Computed properties of Ag2TaNbO6 (Amm2)

Ag2TaNbO6 was built from Li2TaNbO6 (Amm2; itself made from LiTaO3 by substitution) by replacing Li by Ag.

How was it computed?
Quantum ESPRESSO relaxed the cell in PBEsol, with PseudoDojo 0.4.1 norm-conserving PBEsol pseudopotentials, cutoffs of 80 Ry for the orbitals and 320 Ry for the density, and Gaussian smearing of 0.02 eV. That geometry also served for the hybrid HSE06@PBE (GPAW). A copy was also relaxed with the machine-learned potential SevenNet-0.

Computing times, on virtual CPUs of a shared server
Method | k-points | One run
PBEsol (Quantum ESPRESSO) | 5×5×5 | 2.3 min on 6 CPUs
mBJ (VASP) | 5×5×5 | not given
HSE06@PBE (GPAW) | 3×3×3 | not given
SevenNet-0 | n/a | under 1 s on 1 CPU
One run is the wall time to compute the 10-atom cell from scratch, at fixed geometry with those k-points, plus any analysis of its bands, orbitals and charges, which differs between methods.

The HSE06@PBE k-mesh misses a band edge, which was reached by a step of 0.13 eV along the PBEsol bands.

Where are the atoms?
Orthorhombic, Amm2 (No. 38), with a = 5.622 Å, b = 7.028 Å, c = 8.450 Å
Ag 4c (1/4, 0, 0.499)
O 2b (1/2, 0, 0.283), 2a (0, 0, 0.717), 8f (0.251, 0.177, 0.000)
Nb 2a (0, 0, 0.928)
Ta 2b (1/2, 0, 0.072)

What does the calculation predict?
Property | Method and value
Band gap (eV) | PBEsol gives 1.37, HSE06@PBE gives 3.11
Formation energy (eV/atom) | PBEsol gives −1.867, SevenNet-0 gives −1.868
Volume per atom (Å³) | PBEsol gives 16.70, SevenNet-0 gives 18.03
Bulk modulus (GPa) | SevenNet-0 gives 65
Harmonic-mean electron mass (m_e) | PBEsol gives 0.792
Shear modulus (GPa) | SevenNet-0 gives 14

In PBEsol the gap is indirect; the valence edge is mainly Ag d and O p. mBJ in the program VASP disagrees on the harmonic-mean electron mass, giving 1.721 m_e.

What is known of its stability?
At 0 K, PBEsol in the program VASP finds no imaginary vibration at the zone centre.